Relaxed structures: Hf5IrNi2

One point defect at a time was put into Hf5IrNi2: Ir-on-Ni antisite; Ir vacancy; B interstitial. The perfect cell has 32 atoms. Its lattice was held, and the atoms relaxed.

Hf5IrNi2 (Fmmm), relaxed in r2SCAN:
{"group": "Fmmm", "cell": {"a": 9.161, "b": 9.161, "c": 13.796}, "sites": [["Hf", "8e", 0.25, 0.25, 0], ["Hf", "16m", 0, 0.1722, 0.149], ["Hf", "16n", 0.1722, 0, 0.3511], ["Ir", "8f", 0.25, 0.25, 0.25], ["Ni", "8g", 0.1297, 0, 0], ["Ni", "8h", 0, 0.1298, 0.5]]}

Hf5IrNi2 (Fmmm), relaxed in PBEsol:
{"group": "Fmmm", "cell": {"a": 9.114, "b": 9.114, "c": 13.631}, "sites": [["Hf", "8e", 0.25, 0.25, 0], ["Hf", "16m", 0, 0.1709, 0.149], ["Hf", "16n", 0.1709, 0, 0.3511], ["Ir", "8f", 0.25, 0.25, 0.25], ["Ni", "8g", 0.1298, 0, 0], ["Ni", "8h", 0, 0.1299, 0.5]]}

A neutral Ir-on-Ni antisite in Hf5IrNi2 (Fmmm), 32-atom cell, relaxed in r2SCAN:
{"group": "Cmm2", "cell": {"a": 9.161, "b": 13.796, "c": 9.161}, "sites": [["Hf", "4d", 0.2412, 0, 0.9973], ["Hf", "4d", 0.2495, 0, 0.5025], ["Hf", "4e", 0, 0.1504, 0.0778], ["Hf", "4e", 0, 0.1505, 0.4208], ["Hf", "4e", 0, 0.351, 0.9207], ["Hf", "4e", 0, 0.351, 0.5789], ["Hf", "8f", 0.1713, 0.1502, 0.7493], ["Hf", "8f", 0.1734, 0.3512, 0.2521], ["Ir", "2b", 0, 0.5, 0.1171], ["Ir", "4c", 0.25, 0.25, 0.5012], ["Ir", "4c", 0.25, 0.25, 0.9999], ["Ni", "2a", 0, 0, 0.6142], ["Ni", "2a", 0, 0, 0.8702], ["Ni", "2b", 0, 0.5, 0.3889], ["Ni", "4d", 0.1278, 0, 0.2526], ["Ni", "4d", 0.1302, 0.5, 0.7503]]}

A neutral Ir-on-Ni antisite in Hf5IrNi2 (Fmmm), 32-atom cell, relaxed in PBEsol:
{"group": "Cmm2", "cell": {"a": 9.114, "b": 13.631, "c": 9.114}, "sites": [["Hf", "4d", 0.242, 0, 0.9971], ["Hf", "4d", 0.2495, 0, 0.5023], ["Hf", "4e", 0, 0.1499, 0.0791], ["Hf", "4e", 0, 0.1503, 0.4194], ["Hf", "4e", 0, 0.3504, 0.919], ["Hf", "4e", 0, 0.3508, 0.5801], ["Hf", "8f", 0.1701, 0.15, 0.7494], ["Hf", "8f", 0.1722, 0.351, 0.2522], ["Ir", "2b", 0, 0.5, 0.1172], ["Ir", "4c", 0.25, 0.25, 0], ["Ir", "4c", 0.25, 0.25, 0.5011], ["Ni", "2a", 0, 0, 0.6151], ["Ni", "2a", 0, 0, 0.8718], ["Ni", "2b", 0, 0.5, 0.3888], ["Ni", "4d", 0.1283, 0, 0.2523], ["Ni", "4d", 0.1301, 0.5, 0.7499]]}

A neutral Ir vacancy in Hf5IrNi2 (Fmmm), 32-atom cell, relaxed in r2SCAN:
{"group": "C222", "cell": {"a": 9.161, "b": 13.796, "c": 9.161}, "sites": [["Hf", "4g", 0, 0.2427, 0], ["Hf", "4h", 0, 0.249, 0.5], ["Hf", "8l", 0.0765, 0.3992, 0.75], ["Hf", "8l", 0.0847, 0.099, 0.7503], ["Hf", "8l", 0.2467, 0.4021, 0.0765], ["Hf", "8l", 0.2479, 0.3986, 0.4161], ["Ir", "2a", 0, 0, 0], ["Ir", "2c", 0, 0.5, 0.5], ["Ir", "2d", 0, 0, 0.5], ["Ni", "4k", 0.25, 0.25, 0.6247], ["Ni", "4k", 0.25, 0.25, 0.8842], ["Ni", "8l", 0.1205, 0.2474, 0.2469]]}

A neutral Ir vacancy in Hf5IrNi2 (Fmmm), 32-atom cell, relaxed in PBEsol:
{"group": "C222", "cell": {"a": 9.114, "b": 13.631, "c": 9.114}, "sites": [["Hf", "4g", 0, 0.2424, 0], ["Hf", "4h", 0, 0.2494, 0.5], ["Hf", "8l", 0.0779, 0.3995, 0.7507], ["Hf", "8l", 0.0855, 0.099, 0.7503], ["Hf", "8l", 0.2461, 0.4024, 0.0782], ["Hf", "8l", 0.248, 0.3987, 0.4153], ["Ir", "2a", 0, 0, 0], ["Ir", "2c", 0, 0.5, 0.5], ["Ir", "2d", 0, 0, 0.5], ["Ni", "4k", 0.25, 0.25, 0.6244], ["Ni", "4k", 0.25, 0.25, 0.8844], ["Ni", "8l", 0.1203, 0.2474, 0.2467]]}

A neutral B interstitial in Hf5IrNi2 (Fmmm), 32-atom cell, relaxed in r2SCAN:
33
Lattice="-3.239 3.239 6.8982 3.239 -3.239 6.8982 6.4779 6.4779 0" pbc="T T T"
Hf 2.13 1.043 1.981
Hf 4.376 5.293 2.034
Ir 3.424 3.11 3.377
Ir 6.409 6.522 3.43
Hf 1.037 2.246 4.704
Hf 2.144 5.182 4.675
Hf 2.028 -0.993 4.835
Hf 4.458 1.043 4.901
Hf 5.42 4.384 4.868
Hf 4.253 7.598 4.862
Ni 2.345 0.925 6.84
Ni 5.84 2.383 6.785
Hf 3.341 3.197 6.828
Hf 0.234 6.241 6.808
Ni 3.988 -0.811 6.931
Hf -0.031 0.149 6.921
Ni -1.032 2.408 6.923
Ni 7.252 4.265 6.902
Ni 4.105 5.619 6.871
Ni 2.465 7.3 6.878
Hf 9.488 3.308 6.983
Ni 0.908 3.823 6.959
Hf 4.673 1.016 8.615
Hf 5.426 4.344 8.923
Hf 4.291 7.639 8.939
Hf 2.247 5.22 8.954
Hf 2.154 -0.912 9.078
Hf 1.236 2.083 9.059
B 3.285 0.915 10.332
Ir 3.328 3.19 10.349
Ir 6.311 6.496 10.384
Hf 4.336 5.289 11.723
Hf 1.844 1.026 11.992

A neutral B interstitial in Hf5IrNi2 (Fmmm), 32-atom cell, relaxed in PBEsol:
33
Lattice="-3.2224 3.2224 6.8155 3.2224 -3.2224 6.8155 6.4448 6.4448 0" pbc="T T T"
Hf 2.131 1.04 1.968
Hf 4.351 5.282 2.012
Ir 3.394 3.104 3.335
Ir 6.388 6.488 3.389
Hf 2.132 5.173 4.631
Hf 1.025 2.242 4.65
Hf 2.038 -0.993 4.775
Hf 4.41 1.038 4.829
Hf 5.397 4.35 4.799
Hf 4.236 7.542 4.799
Ni 5.795 2.392 6.695
Hf 3.316 3.182 6.746
Hf 0.204 6.233 6.717
Hf -0.026 0.121 6.837
Ni 2.323 0.924 6.759
Ni -0.988 2.383 6.845
Ni 7.245 4.225 6.823
Ni 4.088 5.584 6.789
Ni 2.443 7.248 6.789
Ni 3.945 -0.807 6.86
Hf 9.467 3.259 6.907
Ni 0.899 3.839 6.865
Hf 4.652 1.015 8.51
Hf 5.399 4.304 8.817
Hf 2.234 5.213 8.836
Hf 4.278 7.578 8.837
Hf 2.154 -0.908 8.967
Hf 1.207 2.077 8.954
B 3.26 0.929 10.208
Ir 3.298 3.175 10.226
Ir 6.298 6.447 10.261
Hf 4.311 5.273 11.578
Hf 1.827 1.025 11.861
